Relaxed structures: Co3NiCu

Films of Co3NiCu with (010) faces were cut to different thicknesses. Each has the bulk's composition, and bare surfaces. Indices refer to the conventional cell of the ordered crystal (Imm2). The in-plane lattice was held at the bulk's, and all atoms relaxed.

The (010) surface of Co3NiCu (Imm2), 3.5 Å film, spin-polarized, relaxed in PBE (VASP):
10
Lattice="12.5466 0 0 0 2.4959 0 0 0 14.7691" pbc="T T F"
Cu 11.291 1.248 6.282
Co 1.329 1.248 6.578
Co 8.735 1.248 6.565
Co 3.789 1.248 6.703
Ni 6.222 1.248 6.71
Co 10.063 0 8.066
Ni 12.495 0 8.059
Co 2.461 0 8.204
Co 7.602 0 8.192
Cu 5.018 0 8.487

The (010) surface of Co3NiCu (Imm2), 5.3 Å film, spin-polarized, relaxed in PBE (VASP):
15
Lattice="12.5466 0 0 0 2.4959 0 0 0 16.5381" pbc="T T F"
Co 3.715 1.248 6.494
Ni 6.271 1.248 6.528
Cu 11.302 1.248 6.507
Co 1.337 1.248 6.581
Co 8.736 1.248 6.588
Ni 0.036 0 8.269
Co 2.552 0 8.269
Cu 5.018 0 8.269
Co 7.528 0 8.269
Co 9.97 0 8.269
Co 1.337 1.248 9.957
Co 3.715 1.248 10.044
Ni 6.271 1.248 10.011
Co 8.736 1.248 9.95
Cu 11.302 1.248 10.031

The (010) surface of Co3NiCu (Imm2), 7.1 Å film, spin-polarized, relaxed in PBE (VASP):
20
Lattice="12.5466 0 0 0 2.4959 0 0 0 18.3072" pbc="T T F"
Cu 11.307 1.248 6.436
Co 1.367 1.248 6.586
Co 3.731 1.248 6.571
Ni 6.251 1.248 6.58
Co 8.703 1.248 6.584
Ni 0.034 0 8.186
Co 9.982 0 8.172
Co 2.54 0 8.299
Cu 5.02 0 8.339
Co 7.525 0 8.265
Co 1.252 1.248 10.042
Co 8.813 1.248 10.008
Cu 11.293 1.248 9.968
Co 3.709 1.248 10.135
Ni 6.308 1.248 10.122
Co 2.429 0 11.724
Co 7.641 0 11.721
Co 10.005 0 11.736
Ni 12.524 0 11.727
Cu 5.033 0 11.871
